Relaxed structures: GaAl2BAs4

One point defect at a time was put into GaAl2BAs4: B vacancy; As-on-Al antisite; B-on-Ga antisite. The perfect cell has 64 atoms. Its lattice was held, and the atoms relaxed.

A neutral B vacancy in GaAl2BAs4 (Pmm2), 64-atom cell, relaxed in r2SCAN:
{"group": "Imm2", "cell": {"a": 15.339, "b": 15.44, "c": 11.022}, "sites": [["Al", "8e", 0.1225, 0.116, 0.7536], ["Al", "8e", 0.1246, 0.3825, 0.2483], ["Al", "8e", 0.1247, 0.3832, 0.7489], ["Al", "8e", 0.1275, 0.1148, 0.2466], ["As", "4c", 0.1203, 0.5, 0.5989], ["As", "4c", 0.1242, 0, 0.6009], ["As", "4c", 0.1245, 0.5, 0.0999], ["As", "4c", 0.1422, 0, 0.0977], ["As", "4d", 0, 0.11, 0.3808], ["As", "4d", 0, 0.1113, 0.8919], ["As", "4d", 0, 0.3882, 0.3845], ["As", "4d", 0, 0.3895, 0.8849], ["As", "8e", 0.1238, 0.2495, 0.1345], ["As", "8e", 0.1249, 0.2492, 0.6353], ["As", "8e", 0.2485, 0.3887, 0.3843], ["As", "8e", 0.249, 0.3878, 0.8865], ["B", "2a", 0, 0, 0.4946], ["B", "2b", 0, 0.5, 0.496], ["B", "2b", 0, 0.5, 0.996], ["B", "4c", 0.2417, 0.5, 0.4976], ["B", "4c", 0.2499, 0.5, 0.9958], ["Ga", "4d", 0, 0.2487, 0.4996], ["Ga", "4d", 0, 0.2496, 0.997], ["Ga", "8e", 0.2496, 0.2492, 0.0016]]}

A neutral B vacancy in GaAl2BAs4 (Pmm2), 64-atom cell, relaxed in PBEsol:
{"group": "Imm2", "cell": {"a": 15.275, "b": 15.398, "c": 11.019}, "sites": [["Al", "8e", 0.1219, 0.1145, 0.7542], ["Al", "8e", 0.1244, 0.3827, 0.2477], ["Al", "8e", 0.1247, 0.3837, 0.7488], ["Al", "8e", 0.1277, 0.1127, 0.2462], ["As", "4c", 0.1202, 0.5, 0.5975], ["As", "4c", 0.1244, 0.5, 0.0983], ["As", "4c", 0.1245, 0, 0.5989], ["As", "4c", 0.1402, 0, 0.092], ["As", "4d", 0, 0.1041, 0.896], ["As", "4d", 0, 0.1092, 0.3811], ["As", "4d", 0, 0.3885, 0.3854], ["As", "4d", 0, 0.3894, 0.8859], ["As", "8e", 0.1234, 0.2485, 0.1347], ["As", "8e", 0.1246, 0.2485, 0.6367], ["As", "8e", 0.2483, 0.3891, 0.3848], ["As", "8e", 0.2491, 0.3882, 0.8875], ["B", "2a", 0, 0, 0.495], ["B", "2b", 0, 0.5, 0.4963], ["B", "2b", 0, 0.5, 0.9969], ["B", "4c", 0.2411, 0.5, 0.4974], ["B", "4c", 0.2497, 0.5, 0.9961], ["Ga", "4d", 0, 0.2471, 0.9957], ["Ga", "4d", 0, 0.2484, 0.4993], ["Ga", "8e", 0.2497, 0.2491, 0.0019]]}

A neutral As-on-Al antisite in GaAl2BAs4 (Pmm2), 64-atom cell, spin-polarized, relaxed in r2SCAN:
64
Lattice="0 0 11.0219 7.6694 7.7198 5.511 -7.6694 7.7198 -5.511" pbc="T T T"
As -5.752 7.64 -1.418
As -1.932 3.868 -1.107
As -1.935 11.582 -1.083
B -0.001 3.854 0.025
Ga -3.817 7.727 0.017
B -0.001 11.574 0.049
B -3.834 3.862 0.052
As -0.094 2.097 1.158
As -3.827 5.575 1.279
As 0.009 5.56 1.264
As -3.834 9.868 1.286
As 0.002 9.855 1.269
As 0.001 13.302 1.258
Al 1.917 13.361 2.746
Al -1.913 2.071 2.767
As 1.917 2.074 2.752
Al -1.901 5.637 2.756
Al 1.917 5.659 2.77
Al -1.91 9.784 2.761
Al 1.917 9.787 2.762
Al -1.895 13.398 2.771
As -5.752 7.708 3.99
As -1.894 7.707 3.99
As 1.917 7.727 4.017
As -1.9 3.862 4.428
As -1.903 11.587 4.404
As 1.917 11.579 4.418
As 1.917 3.995 4.545
Ga -3.825 7.679 5.439
Ga 0.001 7.726 5.497
Ga 3.834 7.726 5.497
B -3.834 11.574 5.536
B 0.005 3.887 5.607
B 3.83 3.887 5.607
B -0.001 11.582 5.563
As -3.741 9.817 6.669
As -0.001 2.148 6.797
As -3.836 5.582 6.769
As -0.015 5.61 6.812
As 3.85 5.61 6.812
As -0.003 9.861 6.785
As 3.837 9.861 6.785
As -0.008 13.295 6.79
Al -1.925 2.065 8.272
Al 1.917 2.062 8.273
Al -1.939 5.678 8.282
Al 1.917 5.668 8.28
Al -1.922 9.79 8.278
Al 1.917 9.784 8.272
Al -1.933 13.357 8.267
Al 1.917 13.362 8.263
As -1.925 7.733 9.542
As 1.917 7.725 9.538
As 5.76 7.733 9.542
As 1.917 3.858 9.915
As 1.917 11.578 9.926
Ga 0.001 7.713 11.013
Ga 3.833 7.713 11.013
Ga 7.652 7.727 11.039
Ga -0.009 15.399 10.95
B 3.836 11.574 11.07
As 3.826 5.56 12.286
As 3.833 9.855 12.291
As 5.729 7.707 15.012

A neutral As-on-Al antisite in GaAl2BAs4 (Pmm2), 64-atom cell, spin-polarized, relaxed in PBEsol:
64
Lattice="0 0 11.0191 7.6374 7.6992 5.5096 -7.6374 7.6992 -5.5096" pbc="T T T"
As -5.728 7.647 -1.443
As -1.919 3.853 -1.081
As -1.922 11.553 -1.061
B 0.002 3.843 0.025
B -3.817 3.854 0.047
Ga -3.8 7.712 0.014
B 0 11.541 0.046
As -0.093 2.094 1.16
As 0.007 5.537 1.257
As -3.813 5.556 1.267
As -3.817 9.85 1.279
As 0.002 9.835 1.262
As -0.002 13.253 1.253
As 1.909 2.096 2.742
Al 1.909 13.32 2.744
Al -1.908 2.079 2.775
Al -1.897 5.611 2.756
Al 1.909 5.638 2.766
Al -1.902 9.77 2.764
Al 1.909 9.777 2.765
Al -1.892 13.345 2.773
As -5.728 7.687 3.981
As -1.885 7.687 3.985
As 1.909 7.708 4.012
As -1.897 3.854 4.449
As -1.9 11.552 4.428
As 1.909 11.557 4.439
As 1.909 3.976 4.55
Ga -3.811 7.651 5.439
Ga 0 7.706 5.499
Ga 3.818 7.706 5.499
B -3.82 11.542 5.534
B -0.003 3.871 5.598
B 3.822 3.871 5.598
B -0.002 11.553 5.557
As -3.726 9.793 6.669
As -0.002 2.15 6.788
As -3.817 5.554 6.762
As -0.011 5.584 6.798
As 3.83 5.584 6.798
As -0.004 9.845 6.775
As 3.823 9.845 6.775
As -0.005 13.255 6.776
Al -1.916 2.071 8.274
Al 1.909 2.072 8.273
Al -1.926 5.646 8.283
Al 1.909 5.637 8.28
Al -1.91 9.778 8.284
Al 1.909 9.772 8.271
Al -1.922 13.31 8.265
Al 1.909 13.311 8.262
As -1.913 7.71 9.532
As 1.909 7.704 9.527
As 5.732 7.71 9.532
As 1.909 3.847 9.938
As 1.909 11.547 9.947
Ga -0.008 15.35 10.949
Ga 0.003 7.691 11.013
Ga 3.815 7.691 11.013
Ga 7.619 7.712 11.033
B 3.819 11.541 11.065
As 3.812 5.537 12.276
As 3.817 9.835 12.281
As 5.704 7.687 15.004

A neutral B-on-Ga antisite in GaAl2BAs4 (Pmm2), 64-atom cell, relaxed in r2SCAN:
{"group": "Imm2", "cell": {"a": 15.339, "b": 15.44, "c": 11.022}, "sites": [["Al", "8e", 0.123, 0.1311, 0.7543], ["Al", "8e", 0.1233, 0.1312, 0.2455], ["Al", "8e", 0.1245, 0.3663, 0.2493], ["Al", "8e", 0.1249, 0.3658, 0.7492], ["As", "4c", 0.1113, 0, 0.1206], ["As", "4c", 0.1247, 0.5, 0.1348], ["As", "4c", 0.1258, 0, 0.635], ["As", "4c", 0.1271, 0.5, 0.6355], ["As", "4d", 0, 0.123, 0.8974], ["As", "4d", 0, 0.1381, 0.3841], ["As", "4d", 0, 0.3572, 0.8844], ["As", "4d", 0, 0.3612, 0.3857], ["As", "8e", 0.1235, 0.2481, 0.6015], ["As", "8e", 0.1257, 0.25, 0.0992], ["As", "8e", 0.2489, 0.1369, 0.3823], ["As", "8e", 0.2492, 0.3608, 0.385], ["B", "2a", 0, 0, 0.0066], ["B", "4d", 0, 0.2438, 0.9966], ["B", "4d", 0, 0.2492, 0.4962], ["B", "8e", 0.2485, 0.2485, 0.4948], ["Ga", "2a", 0, 0, 0.5019], ["Ga", "2b", 0, 0.5, 0.0003], ["Ga", "2b", 0, 0.5, 0.5021], ["Ga", "4c", 0.2461, 0, 0.0011], ["Ga", "4c", 0.2497, 0.5, 0.0008]]}

A neutral B-on-Ga antisite in GaAl2BAs4 (Pmm2), 64-atom cell, relaxed in PBEsol:
{"group": "Imm2", "cell": {"a": 15.275, "b": 15.398, "c": 11.019}, "sites": [["Al", "8e", 0.1227, 0.1318, 0.7546], ["Al", "8e", 0.1233, 0.1316, 0.2451], ["Al", "8e", 0.1243, 0.3655, 0.2491], ["Al", "8e", 0.1248, 0.365, 0.7491], ["As", "4c", 0.1107, 0, 0.1202], ["As", "4c", 0.1246, 0.5, 0.1352], ["As", "4c", 0.1259, 0, 0.6356], ["As", "4c", 0.1273, 0.5, 0.6361], ["As", "4d", 0, 0.1224, 0.899], ["As", "4d", 0, 0.1387, 0.3846], ["As", "4d", 0, 0.356, 0.8852], ["As", "4d", 0, 0.3607, 0.3866], ["As", "8e", 0.1235, 0.248, 0.5999], ["As", "8e", 0.1258, 0.2499, 0.0974], ["As", "8e", 0.2489, 0.1374, 0.383], ["As", "8e", 0.2492, 0.3601, 0.3856], ["B", "2a", 0, 0, 0.0062], ["B", "4d", 0, 0.2431, 0.9969], ["B", "4d", 0, 0.2492, 0.4965], ["B", "8e", 0.2484, 0.2484, 0.4952], ["Ga", "2a", 0, 0, 0.5017], ["Ga", "2b", 0, 0.5, 0.5022], ["Ga", "2b", 0, 0.5, 0.9997], ["Ga", "4c", 0.246, 0, 0.0007], ["Ga", "4c", 0.2496, 0.5, 0.0006]]}
